Relaxed structures: NaLi2Nb3O6

In NaLi2Nb3O6, every Nb atom was replaced by V or Ta. Each began in the structure of NaLi2Nb3O6, and the atoms and the lattice relaxed within its symmetry.

NaLi2Nb3O6 (Cm), relaxed in GAM (VASP):
{"group": "Cm", "cell": {"a": 5.106, "b": 8.843, "c": 5.859, "beta": 106.85}, "sites": [["Li", "4b", 0.002, 0.3332, 0.0051], ["Na", "2a", 0.4982, 0.5, 0.9944], ["Nb", "2a", 0.3284, 0.5, 0.4846], ["Nb", "4b", 0.3284, 0.1665, 0.486], ["O", "2a", 0.0681, 0.5, 0.7219], ["O", "2a", 0.4245, 0, 0.2469], ["O", "4b", 0.0765, 0.1696, 0.7218], ["O", "4b", 0.4114, 0.3286, 0.247]]}

NaLi2Nb3O6 (Cm), relaxed in r2SCAN+rVV10 (our DFT code):
{"group": "Cm", "cell": {"a": 5.045, "b": 8.738, "c": 5.733, "beta": 107.03}, "sites": [["Li", "4b", 0.4991, 0.1667, 0.9978], ["Na", "2a", 0.0016, 0, 0.0047], ["Nb", "2a", 0.1713, 0, 0.5149], ["Nb", "4b", 0.1716, 0.3335, 0.514], ["O", "2a", 0.0767, 0.5, 0.7561], ["O", "2a", 0.4305, 0, 0.2737], ["O", "4b", 0.0895, 0.1713, 0.756], ["O", "4b", 0.4218, 0.3303, 0.2738]]}

NaLi2Nb3O6 (Cm), relaxed in HSE06 (VASP):
{"group": "Cm", "cell": {"a": 5.034, "b": 8.718, "c": 5.756, "beta": 106.92}, "sites": [["Li", "4b", 0.4986, 0.1668, 0.9964], ["Na", "2a", 0.0018, 0, 0.0051], ["Nb", "2a", 0.1714, 0, 0.5151], ["Nb", "4b", 0.1716, 0.3335, 0.5141], ["O", "2a", 0.076, 0.5, 0.7528], ["O", "2a", 0.4316, 0, 0.2776], ["O", "4b", 0.0882, 0.1712, 0.7528], ["O", "4b", 0.4233, 0.3304, 0.2777]]}

NaLi2V3O6 (Cm), relaxed in PBEsol (our DFT code):
{"group": "Cm", "cell": {"a": 4.725, "b": 8.183, "c": 5.55, "beta": 106.48}, "sites": [["Li", "4b", 0.0011, 0.3333, 0.0038], ["Na", "2a", 0.002, 0, 0.0058], ["O", "2a", 0.0711, 0.5, 0.7409], ["O", "2a", 0.436, 0, 0.2856], ["O", "4b", 0.0848, 0.1712, 0.7408], ["O", "4b", 0.425, 0.3295, 0.2856], ["V", "2a", 0.1704, 0, 0.5132], ["V", "4b", 0.1716, 0.3337, 0.5133]]}

NaLi2V3O6 (Cm), relaxed in r2SCAN+rVV10 (our DFT code):
{"group": "Cm", "cell": {"a": 4.733, "b": 8.199, "c": 5.532, "beta": 106.54}, "sites": [["Li", "4b", 0.4993, 0.1667, 0.9968], ["Na", "2a", 0.4979, 0.5, 0.9938], ["O", "2a", 0.0642, 0.5, 0.716], ["O", "2a", 0.4283, 0, 0.2575], ["O", "4b", 0.0753, 0.1706, 0.7158], ["O", "4b", 0.4147, 0.3286, 0.2574], ["V", "2a", 0.3296, 0.5, 0.4867], ["V", "4b", 0.3285, 0.1663, 0.4867]]}

NaLi2V3O6 (Cm), relaxed in HSE06 (VASP):
{"group": "Cm", "cell": {"a": 4.725, "b": 8.184, "c": 5.555, "beta": 106.44}, "sites": [["Li", "4b", 0.4991, 0.1667, 0.9969], ["Na", "2a", 0.4977, 0.5, 0.9934], ["O", "2a", 0.0635, 0.5, 0.7133], ["O", "2a", 0.4286, 0, 0.26], ["O", "4b", 0.0746, 0.1706, 0.7133], ["O", "4b", 0.4159, 0.3287, 0.26], ["V", "2a", 0.3295, 0.5, 0.4867], ["V", "4b", 0.3286, 0.1664, 0.4869]]}

NaLi2Ta3O6 (Cm), relaxed in PBEsol (our DFT code):
{"group": "Cm", "cell": {"a": 5.021, "b": 8.697, "c": 5.775, "beta": 106.81}, "sites": [["Li", "4b", 0.4989, 0.1668, 0.9978], ["Na", "2a", 0.0013, 0, 0.004], ["O", "2a", 0.0764, 0.5, 0.755], ["O", "2a", 0.4302, 0, 0.2749], ["O", "4b", 0.0892, 0.1711, 0.755], ["O", "4b", 0.4228, 0.3306, 0.275], ["Ta", "2a", 0.1712, 0, 0.5149], ["Ta", "4b", 0.1717, 0.3336, 0.5141]]}

NaLi2Ta3O6 (Cm), relaxed in GAM (VASP):
{"group": "Cm", "cell": {"a": 5.078, "b": 8.796, "c": 5.892, "beta": 106.65}, "sites": [["Li", "4b", 0.4983, 0.1669, 0.9957], ["Na", "2a", 0.0015, 0, 0.0051], ["O", "2a", 0.0758, 0.5, 0.7543], ["O", "2a", 0.4308, 0, 0.2767], ["O", "4b", 0.0891, 0.1714, 0.7542], ["O", "4b", 0.4234, 0.3306, 0.2767], ["Ta", "2a", 0.1717, 0, 0.5152], ["Ta", "4b", 0.1715, 0.3334, 0.514]]}

NaLi2Ta3O6 (Cm), relaxed in r2SCAN+rVV10 (our DFT code):
{"group": "Cm", "cell": {"a": 5.02, "b": 8.693, "c": 5.755, "beta": 106.87}, "sites": [["Li", "4b", 0.001, 0.3332, 0.0017], ["Na", "2a", 0.4987, 0.5, 0.9959], ["O", "2a", 0.0703, 0.5, 0.7272], ["O", "2a", 0.4231, 0, 0.2431], ["O", "4b", 0.078, 0.1695, 0.7271], ["O", "4b", 0.4102, 0.3287, 0.2432], ["Ta", "2a", 0.3286, 0.5, 0.4852], ["Ta", "4b", 0.3283, 0.1665, 0.486]]}

NaLi2Ta3O6 (Cm), relaxed in HSE06 (VASP):
{"group": "Cm", "cell": {"a": 5.025, "b": 8.703, "c": 5.789, "beta": 106.78}, "sites": [["Li", "4b", 0.0014, 0.3332, 0.0032], ["Na", "2a", 0.4985, 0.5, 0.9954], ["O", "2a", 0.0694, 0.5, 0.7239], ["O", "2a", 0.4237, 0, 0.2457], ["O", "4b", 0.0769, 0.1694, 0.7239], ["O", "4b", 0.4111, 0.3288, 0.2457], ["Ta", "2a", 0.3286, 0.5, 0.485], ["Ta", "4b", 0.3284, 0.1665, 0.4859]]}

NaLi2V3O6 (Cm), held on the lattice of NaLi2Nb3O6, relaxed in r2SCAN (our DFT code):
{"group": "Cm", "cell": {"a": 5.057, "b": 8.758, "c": 5.759, "beta": 106.99}, "sites": [["Li", "4b", 0.0035, 0.3331, 0.0122], ["Na", "2a", 0.4971, 0.5, 0.9918], ["O", "2a", 0.0617, 0.5, 0.7013], ["O", "2a", 0.4299, 0, 0.2641], ["O", "4b", 0.07, 0.1693, 0.7014], ["O", "4b", 0.4174, 0.3285, 0.2643], ["V", "2a", 0.3278, 0.5, 0.4828], ["V", "4b", 0.3287, 0.1667, 0.4858]]}

NaLi2V3O6 (Cm), held on the lattice of NaLi2Nb3O6, relaxed in PBEsol (our DFT code):
{"group": "Cm", "cell": {"a": 5.037, "b": 8.724, "c": 5.747, "beta": 106.96}, "sites": [["Li", "4b", 0.4964, 0.1667, 0.9882], ["Na", "2a", 0.0026, 0, 0.0076], ["O", "2a", 0.0696, 0.5, 0.7351], ["O", "2a", 0.4385, 0, 0.2992], ["O", "4b", 0.0825, 0.1714, 0.7349], ["O", "4b", 0.4303, 0.3309, 0.2992], ["V", "2a", 0.1722, 0, 0.5171], ["V", "4b", 0.1715, "1/3", 0.5145]]}

NaLi2V3O6 (Cm), held on the lattice of NaLi2Nb3O6, relaxed in r2SCAN+rVV10 (our DFT code):
{"group": "Cm", "cell": {"a": 5.045, "b": 8.738, "c": 5.733, "beta": 107.03}, "sites": [["Li", "4b", 0.0025, 0.3332, 0.0093], ["Na", "2a", 0.4974, 0.5, 0.9926], ["O", "2a", 0.062, 0.5, 0.703], ["O", "2a", 0.4298, 0, 0.2638], ["O", "4b", 0.0708, 0.1694, 0.7032], ["O", "4b", 0.4173, 0.3286, 0.2639], ["V", "2a", 0.3279, 0.5, 0.4832], ["V", "4b", 0.3288, 0.1667, 0.486]]}

NaLi2V3O6 (Cm), held on the lattice of NaLi2Nb3O6, relaxed in HSE06 (VASP):
{"group": "Cm", "cell": {"a": 5.034, "b": 8.718, "c": 5.756, "beta": 106.92}, "sites": [["Li", "4b", 0.4957, 0.167, 0.9847], ["Na", "2a", 0.0035, 0, 0.0097], ["O", "2a", 0.0704, 0.5, 0.7346], ["O", "2a", 0.4391, 0, 0.3012], ["O", "4b", 0.0817, 0.1716, 0.7344], ["O", "4b", 0.4308, 0.3305, 0.3011], ["V", "2a", 0.1723, 0, 0.5175], ["V", "4b", 0.1713, 0.3333, 0.5145]]}
